Relaxed structures: W3Mo2

The outermost plane of W on both faces of a (100) film of W3Mo2 was replaced by Nb, Ru or Ta. The film has 10 atoms in its cell. They relaxed, at the in-plane lattice that an earlier step gave it.

A (100) film of W3Mo2, about 13 Å thick ({211} on the underlying cubic axes), relaxed in PBE (GPAW):
10
Lattice="4.4859 0 0 0 2.7471 0 0 0 24.6799" pbc="T T F"
W 2.243 2.731 6.689
Mo 0 0.911 7.766
W 2.243 1.891 9.104
Mo 0 0.03 10.381
W 2.243 0.936 11.709
W 0 1.835 12.971
Mo 2.243 2.741 14.299
W 0 0.88 15.576
Mo 2.243 1.86 16.914
W 0 0.041 17.991

A (100) film of W3Mo2, about 13 Å thick ({211} on the underlying cubic axes), with Nb for the outermost W, relaxed in PBE (GPAW):
10
Lattice="4.4859 0 0 0 2.7471 0 0 0 24.3115" pbc="T T F"
Nb 2.243 2.711 6.412
Mo 0 0.926 7.626
W 2.243 1.859 8.918
Mo 0 0.016 10.213
W 2.243 0.933 11.519
W 0 1.838 12.793
Mo 2.243 0.008 14.099
W 0 0.912 15.393
Mo 2.243 1.846 16.685
Nb 0 0.06 17.899

A (100) film of W3Mo2, about 13 Å thick ({211} on the underlying cubic axes), with Ru for the outermost W, relaxed in PBE (GPAW):
10
Lattice="4.4859 0 0 0 2.7471 0 0 0 24.3115" pbc="T T F"
Ru 2.243 0.162 6.672
Mo 0 1.131 7.53
W 2.243 1.84 8.958
Mo 0 0.023 10.159
W 2.243 0.922 11.536
W 0 1.849 12.776
Mo 2.243 0.002 14.153
W 0 0.932 15.354
Mo 2.243 1.64 16.782
Ru 0 2.61 17.639

A (100) film of W3Mo2, about 13 Å thick ({211} on the underlying cubic axes), with Ta for the outermost W, relaxed in PBE (GPAW):
10
Lattice="4.4859 0 0 0 2.7471 0 0 0 24.3115" pbc="T T F"
Ta 2.243 2.699 6.406
Mo 0 0.944 7.61
W 2.243 1.855 8.923
Mo 0 0.014 10.216
W 2.243 0.93 11.519
W 0 1.841 12.793
Mo 2.243 0.011 14.095
W 0 0.917 15.388
Mo 2.243 1.828 16.701
Ta 0 0.073 17.906
